Relaxed structures: BaTaO3

In BaTaO3, every Ta atom was replaced by Zr, Mo or Sn. Each began in the structure of BaTaO3, and the atoms and the lattice relaxed within its symmetry.

BaTaO3 (Pm-3m), relaxed in PBEsol (GPAW):
{"group": "Pm-3m", "cell": {"a": 4.08}, "sites": [["Ba", "1a", 0, 0, 0], ["O", "3c", 0, 0.5, 0.5], ["Ta", "1b", 0.5, 0.5, 0.5]]}
